La11CrNi3Ge6 (Cm)

The starting structure is that of La11Ni4Ge6 (Cm), with the Ni on one of its sites replaced by Cr.

Method
VASP relaxed the atoms and the lattice in PBE, with PBE PAW potentials (Cr_pv, Ni_pv, Ge_d, La), a 520 eV cutoff, Gaussian smearing of 0.1 eV and 6×6×2 k-points along the computed cell's own vectors. The spins are collinear and spin–orbit coupling is left out, so no moment has an orbital part. An atom's moment is the part within a sphere round it, so the atoms' moments needn't add up to the cell's. In a test, such moments on V to Ni lay typically 0.2 to 0.4 μB from measured ordered moments.

Computing times, on virtual CPUs of a shared server
Method | k-points | Work | Runs | Total CPU time
PBE (VASP) | 6×6×2 | 1 cell of 21 atoms, relaxed | 3 | 22 h
A total includes any relaxation, mostly from another method's geometry, and further runs for band edges, spin states, other properties or references, whose cells and meshes can differ.

The PBE formation energy is against the pure elements, each relaxed by the same method, and has no fitted corrections. In a test on known compounds, such values lay typically 0.05 eV per atom from measured enthalpies, and over 0.18 in one case of ten. It doesn't show whether the crystal is stable against other compounds.

Results
Property | Method and value
Net spin moment of the 21-atom cell | PBE gives 3.37 μB
Formation energy | PBE gives −0.613 eV/atom
Volume | PBE gives 26.67 Å³ per atom

In PBE the state given has parallel spins, and no gap or one of under 0.1 eV. Its spins started with sizes of 3 μB on Cr and 1.5 μB on Ni. The crystal was relaxed from a start with parallel spins. No other order was tried, so the true one is left open. The relaxation kept the symmetry of the atoms and their starting spins. Any distortions of under 0.02 Å were then averaged out.

Structure
The crystal is monoclinic, Cm (No. 8), with a = 18.632 Å, b = 4.403 Å, c = 14.207 Å, β = 106.0°. These and the sites are of the conventional cell, and the computed one has 21 atoms.

Element | Site | Position | Spin moment in PBE (μB)
Cr | 2a | 0.0573, 0, 0.9755 | 3.02
Ni | 2a | 0.2495, 0, 0.5508 | 0.01
Ni | 2a | 0.9398, 0, 0.0239 | 0.15
Ni | 2a | 0.7536, 0, 0.4512 | 0.00
Ge | 2a | 0.3718, 0, 0.0497 | 0.01
Ge | 2a | 0.7408, 0, 0.2675 | 0.00
Ge | 2a | 0.2624, 0, 0.7346 | 0.02
Ge | 2a | 0.6271, 0, 0.9502 | −0.04
Ge | 2a | 0.4853, 0, 0.6477 | 0.00
Ge | 2a | 0.5157, 0, 0.3495 | 0.01
La | 2a | 0.0952, 0, 0.7778 | 0.01
La | 2a | 0.1464, 0, 0.3524 | 0.00
La | 2a | 0.7842, 0, 0.9009 | 0.00
La | 2a | 0.4469, 0, 0.8675 | −0.01
La | 2a | 0.6633, 0, 0.5933 | −0.01
La | 2a | 0.5486, 0, 0.1324 | 0.00
La | 2a | 0.0010, 0, 0.4989 | 0.01
La | 2a | 0.8567, 0, 0.6484 | −0.01
La | 2a | 0.2198, 0, 0.1026 | 0.03
La | 2a | 0.3395, 0, 0.4079 | 0.01
La | 2a | 0.9061, 0, 0.2174 | −0.02